Relaxed structures: TiO2

Hydrostatic pressure was applied to TiO2. The atoms and the lattice relaxed at each pressure.

TiO2 (I41/amd), at 1.5 GPa, relaxed in PBEsol (VASP):
{"group": "I4_1/amd", "origin": 2, "cell": {"a": 3.769, "c": 9.508}, "sites": [["O", "8e", 0, 0.25, 0.1668], ["Ti", "4b", 0, 0.25, 0.375]]}

TiO2 (I41/amd), at 1.5 GPa, relaxed in LDA (CP2K):
{"group": "I4_1/amd", "origin": 2, "cell": {"a": 3.737, "c": 9.403}, "sites": [["O", "8e", 0, 0.25, 0.1664], ["Ti", "4b", 0, 0.25, 0.375]]}

TiO2 (I41/amd), at 3 GPa, relaxed in PBEsol (VASP):
{"group": "I4_1/amd", "origin": 2, "cell": {"a": 3.765, "c": 9.451}, "sites": [["O", "8e", 0, 0.25, 0.166], ["Ti", "4b", 0, 0.25, 0.375]]}

TiO2 (I41/amd), at 3 GPa, relaxed in LDA (CP2K):
{"group": "I4_1/amd", "origin": 2, "cell": {"a": 3.734, "c": 9.349}, "sites": [["O", "8e", 0, 0.25, 0.1657], ["Ti", "4b", 0, 0.25, 0.375]]}

TiO2 (I41/amd), at 4.5 GPa, relaxed in PBEsol (VASP):
{"group": "I4_1/amd", "origin": 2, "cell": {"a": 3.761, "c": 9.395}, "sites": [["O", "8e", 0, 0.25, 0.1652], ["Ti", "4b", 0, 0.25, 0.375]]}

TiO2 (I41/amd), at 4.5 GPa, relaxed in LDA (CP2K):
{"group": "I4_1/amd", "origin": 2, "cell": {"a": 3.73, "c": 9.297}, "sites": [["O", "8e", 0, 0.25, 0.0851], ["Ti", "4a", 0, 0.25, 0.875]]}
